Relaxed structures: PuIr2Si2

A uniaxial stress strained PuIr2Si2 along [110]. Positive strain is tensile. Indices refer to the conventional cell of the ordered crystal (P4/nmm). The atoms and the rest of the lattice relaxed, so that the only stress is the imposed one.

PuIr2Si2 (P4/nmm), +0.75% uniaxial strain along [110], spin-polarized, not the ground state, relaxed in PBEsol:
{"group": "Cmme", "cell": {"a": 5.768, "b": 5.826, "c": 9.815}, "sites": [["Ir", "4a", 0.25, 0, 0], ["Ir", "4g", 0, 0.25, 0.3715], ["Pu", "4g", 0, 0.25, 0.7441], ["Si", "4b", 0.25, 0, 0.5], ["Si", "4g", 0, 0.25, 0.1304]]}

PuIr2Si2 (P4/nmm), +0.75% uniaxial strain along [110], spin-polarized, not the ground state, relaxed in r2SCAN:
{"group": "Cmme", "cell": {"a": 5.827, "b": 5.886, "c": 9.848}, "sites": [["Ir", "4a", 0.25, 0, 0], ["Ir", "4g", 0, 0.25, 0.3732], ["Pu", "4g", 0, 0.25, 0.747], ["Si", "4b", 0.25, 0, 0.5], ["Si", "4g", 0, 0.25, 0.1299]]}

PuIr2Si2 (P4/nmm), +1.5% uniaxial strain along [110], spin-polarized, not the ground state, relaxed in PBEsol:
{"group": "Cmme", "cell": {"a": 5.754, "b": 5.869, "c": 9.791}, "sites": [["Ir", "4a", 0.25, 0, 0], ["Ir", "4g", 0, 0.25, 0.3719], ["Pu", "4g", 0, 0.25, 0.744], ["Si", "4b", 0.25, 0, 0.5], ["Si", "4g", 0, 0.25, 0.1303]]}

PuIr2Si2 (P4/nmm), +1.5% uniaxial strain along [110], spin-polarized, not the ground state, relaxed in r2SCAN:
{"group": "Cmme", "cell": {"a": 5.813, "b": 5.93, "c": 9.826}, "sites": [["Ir", "4a", 0.25, 0, 0], ["Ir", "4g", 0, 0.25, 0.3736], ["Pu", "4g", 0, 0.25, 0.7469], ["Si", "4b", 0.25, 0, 0.5], ["Si", "4g", 0, 0.25, 0.1299]]}

PuIr2Si2 (P4/nmm), +2.25% uniaxial strain along [110], spin-polarized, not the ground state, relaxed in PBEsol:
{"group": "Cmme", "cell": {"a": 5.74, "b": 5.912, "c": 9.767}, "sites": [["Ir", "4a", 0.25, 0, 0], ["Ir", "4g", 0, 0.25, 0.3723], ["Pu", "4g", 0, 0.25, 0.7439], ["Si", "4b", 0.25, 0, 0.5], ["Si", "4g", 0, 0.25, 0.1302]]}

PuIr2Si2 (P4/nmm), +2.25% uniaxial strain along [110], spin-polarized, not the ground state, relaxed in r2SCAN:
{"group": "Cmme", "cell": {"a": 5.799, "b": 5.973, "c": 9.803}, "sites": [["Ir", "4a", 0.25, 0, 0], ["Ir", "4g", 0, 0.25, 0.374], ["Pu", "4g", 0, 0.25, 0.7468], ["Si", "4b", 0.25, 0, 0.5], ["Si", "4g", 0, 0.25, 0.1299]]}

PuIr2Si2 (P4/nmm), +2.25% uniaxial strain along [110], other dimensions held, spin-polarized, not the ground state, relaxed in PBEsol:
{"group": "Cmme", "cell": {"a": 5.782, "b": 5.912, "c": 9.84}, "sites": [["Ir", "4a", 0.25, 0, 0], ["Ir", "4g", 0, 0.25, 0.3723], ["Pu", "4g", 0, 0.25, 0.7439], ["Si", "4b", 0.25, 0, 0.5], ["Si", "4g", 0, 0.25, 0.13]]}

PuIr2Si2 (P4/nmm), +2.25% uniaxial strain along [110], other dimensions held, spin-polarized, not the ground state, relaxed in r2SCAN:
{"group": "Cmme", "cell": {"a": 5.842, "b": 5.973, "c": 9.871}, "sites": [["Ir", "4a", 0.25, 0, 0], ["Ir", "4g", 0, 0.25, 0.3741], ["Pu", "4g", 0, 0.25, 0.7469], ["Si", "4b", 0.25, 0, 0.5], ["Si", "4g", 0, 0.25, 0.1296]]}
